Relaxed structures: HfWN2O2

In HfWN2O2, a fraction x of the Hf atoms was replaced by Zr. Every composition used one cell of 12 atoms with 2 of these sites, and the atoms and the lattice relaxed.

HfWN2O2 (Pc), relaxed in PBEsol (Quantum ESPRESSO):
{"group": "Pc", "cell": {"a": 5.004, "b": 5.038, "c": 5.198, "beta": 99.28}, "sites": [["Hf", "2a", 0.7172, 0.292, 0.2837], ["N", "2a", 0.4277, 0.4829, 0.9681], ["N", "2a", 0.5377, 0.0072, 0.5232], ["O", "2a", 0.07, 0.0571, 0.3518], ["O", "2a", 0.9504, 0.4091, 0.6522], ["W", "2a", 0.2969, 0.2082, 0.721]]}
